Relaxed structures: PdSeO4

Shear strain was applied to PdSeO4 between [100] and [010]. The strain is the decrease of the right angle between them, in hundredths of a radian. Indices refer to the conventional cell of the ordered crystal (C2/c). Only the atoms relaxed in the strained cells.

PdSeO4 (C2/c), +1.2% shear strain between [100] and [010], relaxed in PBEsol (VASP):
{"group": "P-1", "cell": {"a": 5.023, "b": 5.083, "c": 7.666, "alpha": 83.18, "beta": 83.24, "gamma": 78.73}, "sites": [["O", "2i", 0.1224, 0.2539, 0.209], ["O", "2i", 0.2016, 0.7648, 0.0711], ["O", "2i", 0.2338, 0.8001, 0.4278], ["O", "2i", 0.258, 0.1151, 0.7125], ["Pd", "1c", 0, 0.5, 0], ["Pd", "1f", 0.5, 0, 0.5], ["Se", "2i", 0.0679, 0.9334, 0.2485]]}

PdSeO4 (C2/c), +2.4% shear strain between [100] and [010], relaxed in PBEsol (VASP):
{"group": "P-1", "cell": {"a": 4.994, "b": 5.113, "c": 7.666, "alpha": 83.15, "beta": 83.26, "gamma": 78.72}, "sites": [["O", "2i", 0.1258, 0.2521, 0.2072], ["O", "2i", 0.2024, 0.7642, 0.0707], ["O", "2i", 0.233, 0.8011, 0.4273], ["O", "2i", 0.2602, 0.1113, 0.7144], ["Pd", "1c", 0, 0.5, 0], ["Pd", "1f", 0.5, 0, 0.5], ["Se", "2i", 0.0684, 0.9341, 0.2471]]}

PdSeO4 (C2/c), +3.6% shear strain between [100] and [010], relaxed in PBEsol (VASP):
{"group": "P-1", "cell": {"a": 4.964, "b": 5.142, "c": 7.666, "alpha": 83.13, "beta": 83.29, "gamma": 78.72}, "sites": [["O", "2i", 0.1289, 0.2503, 0.2056], ["O", "2i", 0.2033, 0.7635, 0.0702], ["O", "2i", 0.2323, 0.8021, 0.4267], ["O", "2i", 0.2622, 0.1079, 0.716], ["Pd", "1c", 0, 0.5, 0], ["Pd", "1f", 0.5, 0, 0.5], ["Se", "2i", 0.0689, 0.9347, 0.2457]]}
